Relaxed structures: Ba3Au2

Biaxial strain was applied to Ba3Au2 in the (0001) plane. Positive strain is tensile. The atoms and the rest of the lattice relaxed, so that the only stress is the imposed one.

Ba3Au2 (R-3), -2% biaxial strain in the (0001) plane, relaxed in PBEsol:
{"group": "R-3", "cell": {"a": 9.748, "c": 19.277}, "sites": [["Au", "18f", 0.0209, 0.4048, 0.5703], ["Ba", "3a", 0, 0, 0], ["Ba", "6c", 0, 0, 0.1963], ["Ba", "18f", 0.0031, 0.7415, 0.5925]]}

Ba3Au2 (R-3), -1% biaxial strain in the (0001) plane, relaxed in PBEsol:
{"group": "R-3", "cell": {"a": 9.848, "c": 19.058}, "sites": [["Au", "18f", 0.0217, 0.4073, 0.5695], ["Ba", "3a", 0, 0, 0], ["Ba", "6c", 0, 0, 0.1983], ["Ba", "18f", 0.0061, 0.7431, 0.5925]]}

Ba3Au2 (R-3), +1% biaxial strain in the (0001) plane, relaxed in PBEsol:
{"group": "R-3", "cell": {"a": 10.047, "c": 18.665}, "sites": [["Au", "18f", 0.0252, 0.4166, 0.567], ["Ba", "3a", 0, 0, 0], ["Ba", "6c", 0, 0, 0.203], ["Ba", "18f", 0.0146, 0.7477, 0.5928]]}

Ba3Au2 (R-3), +2% biaxial strain in the (0001) plane, relaxed in PBEsol:
{"group": "R-3", "cell": {"a": 10.146, "c": 18.512}, "sites": [["Au", "18f", 0.0275, 0.4219, 0.5658], ["Ba", "3a", 0, 0, 0], ["Ba", "6c", 0, 0, 0.205], ["Ba", "18f", 0.0194, 0.7501, 0.593]]}

Ba3Au2 (R-3), +2% biaxial strain in the (0001) plane, other dimensions held, relaxed in PBEsol:
{"group": "R-3", "cell": {"a": 10.146, "c": 18.852}, "sites": [["Au", "18f", 0.0275, 0.421, 0.5663], ["Ba", "3a", 0, 0, 0], ["Ba", "6c", 0, 0, 0.2035], ["Ba", "18f", 0.0188, 0.7481, 0.593]]}
